Crystal record: Pb3CdTe4 (P-43m)

Pb3CdTe4 was derived from Pb3ZnSe4 (P-43m; itself made from Cd3ZnS4 by substitution) by replacing Se by Te, then replacing Zn by Cd.

The geometry is from r2SCAN (VASP, 450 eV cutoff) under symmetry constraints. Single-point runs followed with the hybrid HSE06 (VASP). Values from PBEsol (GPAW) and the machine-learned potential SevenNet-l3i5 follow a separate relaxation.

Computing times, on virtual CPUs of a shared Intel Xeon server
Method | k-points | One run
r2SCAN (VASP) | 4×4×4 | not given
r2SCAN (GPAW) | 4×4×4 | 8 min on 8 CPUs
PBEsol (GPAW) | 4×4×4 | 73 s on 2 CPUs
LAK (VASP) | 4×4×4 | not given
MVS (VASP) | 4×4×4 | not given
HSE06 (VASP) | 2×2×2 | not given
PBE0 (VASP) | 2×2×2 | not given
SevenNet-l3i5 | n/a | under 1 s on 1 CPU
One run is the wall time to compute the 8-atom cell from scratch, at fixed geometry with those k-points, plus any analysis of its bands, orbitals and charges, which differs between methods.

A machine-learned potential finds that this structure, once disturbed, distorts and gains at least 95 meV per atom. Spin-orbit coupling is left out of the properties listed below, though the crystal holds Pb and Te.

The crystal is cubic (P-43m). Its primitive cell in POSCAR format:
Pb3CdTe4
1.0
7.1047 0 0
0 7.1047 0
0 0 7.1047
Cd Te Pb
1 4 3
Direct
0 0 0
0.7667 0.7667 0.2333
0.7667 0.2333 0.7667
0.2333 0.7667 0.7667
0.2333 0.2333 0.2333
0 0.5 0.5
0.5 0.5 0
0.5 0 0.5

Cd has 4 Te at 2.87 Å.

Property | Method and value
Band gap (eV) | r2SCAN gives 0.40, HSE06 gives 0.68, PBEsol gives 0.04
Formation energy (eV/atom) | r2SCAN gives −0.313, PBEsol gives −0.126, SevenNet-l3i5 gives −0.277
Volume per atom (Å³) | r2SCAN gives 44.83, PBEsol gives 43.11, SevenNet-l3i5 gives 45.79
Harmonic-mean electron mass (m_e) | r2SCAN gives 0.245
Harmonic-mean hole mass (m_e) | r2SCAN gives 0.49

In r2SCAN the gap is indirect; the valence edge is mainly Te p and Pb s; the conduction edge is mainly Cd s, Pb p and Te s. PBE0 typically makes a semiconductor's gap 0.5 eV too wide. The hybrid PBE0 in the program VASP disagrees on the band gap, giving 1.31 eV.

At 0 K, SevenNet-l3i5 finds it unstable against strain.